Relaxed structures: LaMn2Ge2N

Biaxial strain was applied to LaMn2Ge2N in the (001) plane. Positive strain is tensile. Indices refer to the conventional cell of the ordered crystal (P4/mmm). The atoms and the rest of the lattice relaxed, so that the only stress is the imposed one.

LaMn2Ge2N (Cmmm), spin-polarized, relaxed in HSE03:
{"group": "Cmmm", "cell": {"a": 5.934, "b": 5.943, "c": 5.767}, "sites": [["Ge", "4l", 0, 0.5, 0.2078], ["La", "2a", 0, 0, 0], ["Mn", "4f", 0.25, 0.25, 0.5], ["N", "2d", 0, 0, 0.5]]}

LaMn2Ge2N (Cmmm), spin-polarized, relaxed in HSE06:
{"group": "Cmmm", "cell": {"a": 5.936, "b": 5.947, "c": 5.763}, "sites": [["Ge", "4l", 0, 0.5, 0.2073], ["La", "2a", 0, 0, 0], ["Mn", "4f", 0.25, 0.25, 0.5], ["N", "2d", 0, 0, 0.5]]}

LaMn2Ge2N (Cmmm), -2% biaxial strain in the (001) plane, spin-polarized, relaxed in PBEsol:
{"group": "Cmmm", "cell": {"a": 5.534, "b": 5.542, "c": 5.6}, "sites": [["Ge", "4l", 0, 0.5, 0.2264], ["La", "2a", 0, 0, 0], ["Mn", "4f", 0.25, 0.25, 0.5], ["N", "2d", 0, 0, 0.5]]}

LaMn2Ge2N (Cmmm), -2% biaxial strain in the (001) plane, spin-polarized, relaxed in HSE03:
{"group": "Cmmm", "cell": {"a": 5.815, "b": 5.823, "c": 5.838}, "sites": [["Ge", "4l", 0, 0.5, 0.2084], ["La", "2a", 0, 0, 0], ["Mn", "4f", 0.25, 0.25, 0.5], ["N", "2d", 0, 0, 0.5]]}

LaMn2Ge2N (Cmmm), -2% biaxial strain in the (001) plane, spin-polarized, relaxed in HSE06:
{"group": "Cmmm", "cell": {"a": 5.818, "b": 5.828, "c": 5.832}, "sites": [["Ge", "4l", 0, 0.5, 0.2075], ["La", "2a", 0, 0, 0], ["Mn", "4f", 0.25, 0.25, 0.5], ["N", "2d", 0, 0, 0.5]]}

LaMn2Ge2N (Cmmm), -1% biaxial strain in the (001) plane, spin-polarized, relaxed in PBEsol:
{"group": "Cmmm", "cell": {"a": 5.59, "b": 5.599, "c": 5.556}, "sites": [["Ge", "4l", 0, 0.5, 0.2266], ["La", "2a", 0, 0, 0], ["Mn", "4f", 0.25, 0.25, 0.5], ["N", "2d", 0, 0, 0.5]]}

LaMn2Ge2N (Cmmm), -1% biaxial strain in the (001) plane, spin-polarized, relaxed in HSE03:
{"group": "Cmmm", "cell": {"a": 5.875, "b": 5.883, "c": 5.802}, "sites": [["Ge", "4l", 0, 0.5, 0.2077], ["La", "2a", 0, 0, 0], ["Mn", "4f", 0.25, 0.25, 0.5], ["N", "2d", 0, 0, 0.5]]}

LaMn2Ge2N (Cmmm), -1% biaxial strain in the (001) plane, spin-polarized, relaxed in HSE06:
{"group": "Cmmm", "cell": {"a": 5.878, "b": 5.888, "c": 5.797}, "sites": [["Ge", "4l", 0, 0.5, 0.2071], ["La", "2a", 0, 0, 0], ["Mn", "4f", 0.25, 0.25, 0.5], ["N", "2d", 0, 0, 0.5]]}

LaMn2Ge2N (Cmmm), +1% biaxial strain in the (001) plane, spin-polarized, relaxed in PBEsol:
{"group": "Cmmm", "cell": {"a": 5.703, "b": 5.712, "c": 5.481}, "sites": [["Ge", "4l", 0, 0.5, 0.2277], ["La", "2a", 0, 0, 0], ["Mn", "4f", 0.25, 0.25, 0.5], ["N", "2d", 0, 0, 0.5]]}

LaMn2Ge2N (Cmmm), +1% biaxial strain in the (001) plane, spin-polarized, relaxed in HSE03:
{"group": "Imma", "cell": {"a": 5.993, "b": 11.461, "c": 6.002}, "sites": [["Ge", "8h", 0, 0.1041, 0.5], ["La", "4a", 0, 0, 0], ["Mn", "4c", 0.25, 0.25, 0.25], ["Mn", "4d", 0.25, 0.25, 0.75], ["N", "4e", 0, 0.25, 0.9998]]}

LaMn2Ge2N (Cmmm), +2% biaxial strain in the (001) plane, spin-polarized, relaxed in PBEsol:
{"group": "Cmmm", "cell": {"a": 5.759, "b": 5.769, "c": 5.447}, "sites": [["Ge", "4l", 0, 0.5, 0.2285], ["La", "2a", 0, 0, 0], ["Mn", "4f", 0.25, 0.25, 0.5], ["N", "2d", 0, 0, 0.5]]}

LaMn2Ge2N (Cmmm), +2% biaxial strain in the (001) plane, spin-polarized, relaxed in HSE03:
{"group": "Cmmm", "cell": {"a": 6.053, "b": 6.061, "c": 5.693}, "sites": [["Ge", "4l", 0, 0.5, 0.2091], ["La", "2a", 0, 0, 0], ["Mn", "4f", 0.25, 0.25, 0.5], ["N", "2d", 0, 0, 0.5]]}

LaMn2Ge2N (Cmmm), +2% biaxial strain in the (001) plane, spin-polarized, relaxed in HSE06:
{"group": "Cmmm", "cell": {"a": 6.056, "b": 6.066, "c": 5.691}, "sites": [["Ge", "4l", 0, 0.5, 0.2086], ["La", "2a", 0, 0, 0], ["Mn", "4f", 0.25, 0.25, 0.5], ["N", "2d", 0, 0, 0.5]]}

LaMn2Ge2N (Cmmm), +2% biaxial strain in the (001) plane, other dimensions held, spin-polarized, relaxed in PBEsol:
{"group": "Cmmm", "cell": {"a": 5.759, "b": 5.769, "c": 5.516}, "sites": [["Ge", "4l", 0, 0.5, 0.2278], ["La", "2a", 0, 0, 0], ["Mn", "4f", 0.25, 0.25, 0.5], ["N", "2d", 0, 0, 0.5]]}

LaMn2Ge2N (Cmmm), +2% biaxial strain in the (001) plane, other dimensions held, spin-polarized, relaxed in HSE03:
{"group": "Cmmm", "cell": {"a": 6.053, "b": 6.061, "c": 5.767}, "sites": [["Ge", "4l", 0, 0.5, 0.2077], ["La", "2a", 0, 0, 0], ["Mn", "4f", 0.25, 0.25, 0.5], ["N", "2d", 0, 0, 0.5]]}

LaMn2Ge2N (Cmmm), +2% biaxial strain in the (001) plane, other dimensions held, spin-polarized, relaxed in HSE06:
{"group": "Cmmm", "cell": {"a": 6.056, "b": 6.066, "c": 5.763}, "sites": [["Ge", "4l", 0, 0.5, 0.2067], ["La", "2a", 0, 0, 0], ["Mn", "4f", 0.25, 0.25, 0.5], ["N", "2d", 0, 0, 0.5]]}
